Hexagonal HfTiC2 from first principles

HfTiC2 was built from HfTiN2 (P-6m2; itself made from HfN by substitution) by replacing N by C.

Method
LDA: plane-wave DFT (VASP), gave the structure
MACE-MPA-0: machine-learned potential, relaxed for itself

Computing times, on virtual CPUs of a shared server
Method | k-points | One run
LDA (VASP) | 14×14×7 | 52 s on 1 CPU
SCAN (VASP) | 14×14×7 | 3.3 min on 1 CPU
MACE-MPA-0 | n/a | under 1 s on 1 CPU
One run is the wall time to compute the 4-atom cell from scratch, at fixed geometry with those k-points, plus any analysis of its bands, orbitals and charges, which differs between methods.

A machine-learned potential finds that this structure, once disturbed, distorts and gains at least 26 meV per atom. The formation energy's elemental references include diamond-cubic C. The density of states is a broadened average over interpolated bands, and can be 20% or more from the value at the Fermi level itself.

Structure
The crystal is hexagonal (P-6m2). Its primitive cell in POSCAR format:
HfTiC2
1.0
3.2205 0 0
-1.6102 2.789 0
0 0 4.7972
C Ti Hf
2 1 1
Direct
0 0 0.7195
0 0 0.2805
0.6667 0.3333 0.5
0.3333 0.6667 0

Properties
Method | Formation energy (eV/atom) | Volume per atom (Å³) | Bulk modulus (GPa) | Density of states within 0.4 eV of E_F (states/eV per atom)
LDA | −0.823 | 10.77 | n/a | 0.15
MACE-MPA-0 | −0.765 | 11.51 | 230 | n/a

It has no band gap in LDA, and the states at the Fermi level are mainly Ti d, Hf d and C p.

Stability
At 0 K, MACE-MPA-0 finds no imaginary vibration in a supercell of 32 atoms.